Relaxed structures: ZrO2

The crystal structure of ZrO2 was changed from P21/c to fluorite, anatase or Pca21. The composition was held, and the atoms and the lattice relaxed within each structure's symmetry.

ZrO2 (I41/amd), relaxed in r2SCAN:
{"group": "I4_1/amd", "origin": 2, "cell": {"a": 4.014, "c": 10.696}, "sites": [["O", "8e", 0, 0.25, 0.0764], ["Zr", "4a", 0, 0.25, 0.875]]}

ZrO2 (Pca21), relaxed in r2SCAN:
{"group": "Pca2_1", "cell": {"a": 5.287, "b": 5.073, "c": 5.098}, "sites": [["O", "4a", 0.1341, 0.4322, 0.3581], ["O", "4a", 0.2295, 0.9636, 0.751], ["Zr", "4a", 0.0306, 0.2335, 0.9998]]}
